Zr18Co5Sn4 (Pm)

The starting structure is Materials Project mp-1216388.

VASP relaxed the atoms and the lattice in PBE, with PBE PAW potentials (Co, Zr_sv, Sn_d), a 520 eV cutoff, Gaussian smearing of 0.1 eV and 4×8×1 k-points along the computed cell's own vectors. The spins are collinear and spin–orbit coupling is left out, so no moment has an orbital part. An atom's moment is the part within a sphere round it, so the atoms' moments needn't add up to the cell's.

Computing times, on virtual CPUs of a shared Intel Xeon server
Method | k-points | Work | Runs | Total CPU time
PBE (VASP) | 4×8×1 | 1 cell of 27 atoms, relaxed | 4 | 15 h
A total includes any relaxation, mostly from another method's geometry, and further runs for band edges, spin states, other properties or references, whose cells and meshes can differ.

The PBE formation energy is against the pure elements, each relaxed by the same method, and has no fitted corrections. In a test on known compounds, such values lay typically 0.05 eV per atom from measured enthalpies, and over 0.18 in one case of ten. It doesn't show whether the crystal is stable against other compounds.

The crystal is monoclinic (Pm). Its 27-atom cell in POSCAR format:
Zr18Co5Sn4
1.0
7.9661 0 0.0017
0 3.3938 0
-3.9747 0 20.6472
Co Zr Sn
5 18 4
Direct
0.0014 0.5 0.9983
0.6659 0.5 0.3347
0.3312 0.5 0.6678
0.7786 0 0.5564
0.4429 0 0.8872
0.758 0 0.9988
0.426 0 0.3362
0.0934 0 0.6702
0.7483 0 0.2516
0.4098 0 0.5874
0.0744 0 0.9172
0.1627 0 0.079
0.8296 0 0.4147
0.5012 0 0.7458
0.0632 0.5 0.3341
0.7379 0.5 0.6492
0.4024 0.5 0.9822
0.8684 0.5 0.1314
0.5678 0.5 0.4803
0.2405 0.5 0.8123
0.4082 0.5 0.2022
0.0213 0.5 0.539
0.6871 0.5 0.8688
0.5488 0 0.1053
0.2267 0 0.45
0.8893 0 0.7776
0.1146 0 0.2221

Spin moments in μB, in the same order of atoms:
PBE: 0.00 0.00 0.00 0.00 0.00 0.00 0.00 0.00 0.00 0.00 0.00 0.00 0.00 0.00 0.00 0.00 0.00 0.00 0.00 0.00 0.00 0.00 0.00 0.00 0.00 0.00 0.00

Property | Method and value
Net spin moment of the 27-atom cell | PBE gives 0.00 μB
Formation energy | PBE gives −0.367 eV/atom
Volume | PBE gives 20.68 Å³ per atom

In PBE the state given has no atom with a moment of 0.1 μB or more, and no gap or one of under 0.1 eV. Its spins started with sizes of 2.5 μB on Co. The crystal was first relaxed from a start with parallel spins, and two other patterns of signs were then tried at that geometry. Both ended with much the same moments as the first. An order that wasn't tried may lie lower. The relaxation kept the symmetry of the atoms and their starting spins. Any distortions of under 0.02 Å were then averaged out.